Relaxed structures: RhNbO4

Films of RhNbO4 were cut with (100) or (110) faces. Each has the bulk's composition, and bare surfaces. Indices refer to the conventional cell of the ordered crystal (I41md). On the tetragonal axes of the simpler crystal in which Nb and Rh aren't told apart, (100) is of the type {110} and (110) is of the type {100}. The in-plane lattice was held at the bulk's, and all atoms relaxed.

The (100) surface of RhNbO4 (I41md), 10.1 Å film, relaxed in r2SCAN (VASP):
36
Lattice="6.7025 0 0 0 5.9973 0 0 0 22.4972" pbc="T T F"
O 0 1.49 6.512
O 0 4.518 6.672
Nb 0 0.074 7.652
O 2.106 0.074 7.757
O 4.597 0.074 7.757
O 2.001 2.905 7.811
O 4.701 2.905 7.811
Rh 0 2.977 7.923
Rh 3.351 4.466 7.867
Nb 3.351 1.568 8.126
O 0 1.392 9.227
O 0 4.484 9.282
O 3.351 4.517 9.815
O 3.351 1.561 9.988
Rh 3.351 0.004 11.249
Rh 0 1.494 11.249
O 1.388 3.012 11.249
O 5.314 3.012 11.249
Nb 3.351 3.255 11.249
Nb 0 4.628 11.249
O 1.375 5.961 11.249
O 5.327 5.961 11.249
O 3.351 1.561 12.509
O 3.351 4.517 12.683
O 0 4.484 13.215
O 0 1.392 13.27
Nb 3.351 1.568 14.371
Rh 0 2.977 14.574
Rh 3.351 4.466 14.63
O 2.106 0.074 14.74
O 4.597 0.074 14.74
O 2.001 2.905 14.686
O 4.701 2.905 14.686
Nb 0 0.074 14.845
O 0 4.518 15.825
O 0 1.49 15.985

The (100) surface of RhNbO4 (I41md), 10.1 Å film, relaxed in PBEsol (GPAW):
36
Lattice="6.7114 0 0 0 5.9117 0 0 0 22.4972" pbc="T T F"
O 0 1.461 6.504
O 0 4.44 6.663
Nb 0 0.064 7.648
O 2.104 0.068 7.746
O 4.607 0.068 7.746
O 1.976 2.859 7.788
O 4.736 2.859 7.788
Rh 3.356 4.375 7.85
Rh 0 2.926 7.929
Nb 3.356 1.561 8.116
O 0 1.376 9.242
O 0 4.428 9.279
O 3.356 4.465 9.809
O 3.356 1.567 9.96
Rh 3.356 0.01 11.249
Rh 0 1.467 11.249
O 1.384 2.975 11.249
O 5.327 2.975 11.249
Nb 3.356 3.234 11.249
Nb 0 4.569 11.249
O 1.393 5.872 11.249
O 5.318 5.872 11.249
O 3.356 1.567 12.537
O 3.356 4.465 12.688
O 0 4.428 13.218
O 0 1.376 13.255
Nb 3.356 1.561 14.381
Rh 0 2.926 14.568
Rh 3.356 4.375 14.647
O 1.976 2.859 14.709
O 4.736 2.859 14.709
Nb 0 0.064 14.849
O 2.104 0.068 14.751
O 4.607 0.068 14.751
O 0 4.44 15.834
O 0 1.461 15.993

The (110) surface of RhNbO4 (I41md), 11.9 Å film, relaxed in r2SCAN (VASP):
30
Lattice="5.6082 0.0413 0 -2.4391 5.0502 0 0 0 24.4609" pbc="T T F"
O 2.174 2.16 6.481
O -1.882 4.745 6.534
Nb 1.007 1.183 7.503
Rh 2.263 3.86 7.561
O 0.598 3.003 8.326
O 4.743 0.678 8.389
O 2.058 0.508 8.938
O 3.432 3.088 8.895
Rh -0.444 3.771 9.831
Nb 3.707 1.412 9.859
O 1.186 4.625 10.739
O -0.399 1.972 10.828
O 2.407 2.106 11.309
O -1.631 4.488 11.288
Rh 0.803 1.291 12.23
Nb 2.43 3.905 12.23
O 4.747 0.519 13.173
O 0.827 3.09 13.152
O 1.946 0.513 13.633
O 3.626 3.107 13.722
Rh 3.58 1.266 14.63
Nb -0.37 3.95 14.602
O -0.453 2.07 15.523
O 1.256 4.442 15.566
O 2.431 1.862 16.135
O -1.486 4.555 16.072
Rh 2.465 3.735 16.9
Nb 0.617 1.426 16.958
O 5.089 0.406 17.927
O 0.978 2.904 17.98

The (110) surface of RhNbO4 (I41md), 11.9 Å film, relaxed in PBEsol (GPAW):
30
Lattice="5.5909 0.0017 0 -2.467 5.0172 0 0 0 24.4609" pbc="T T F"
O 2.118 2.129 6.465
O -1.926 4.712 6.528
Nb 0.988 1.155 7.508
Rh 2.208 3.808 7.567
O 0.547 2.987 8.305
O 4.708 0.656 8.377
O 2.043 0.492 8.933
O 3.388 3.046 8.881
Rh -0.464 3.729 9.829
Nb 3.682 1.393 9.858
O 1.168 4.577 10.737
O -0.399 1.941 10.83
O 2.383 2.07 11.309
O -1.633 4.439 11.276
Rh 0.786 1.264 12.23
Nb 2.411 3.874 12.23
O 4.704 0.495 13.184
O 0.805 3.052 13.152
O 1.918 0.5 13.631
O 3.591 3.069 13.723
Rh 3.55 1.23 14.632
Nb -0.375 3.919 14.603
O -0.461 2.05 15.528
O 1.238 4.385 15.58
O -1.49 4.514 16.084
O 2.438 1.809 16.156
Rh 2.441 3.662 16.894
Nb 0.6 1.397 16.953
O 5.078 0.352 17.933
O 0.975 2.84 17.996
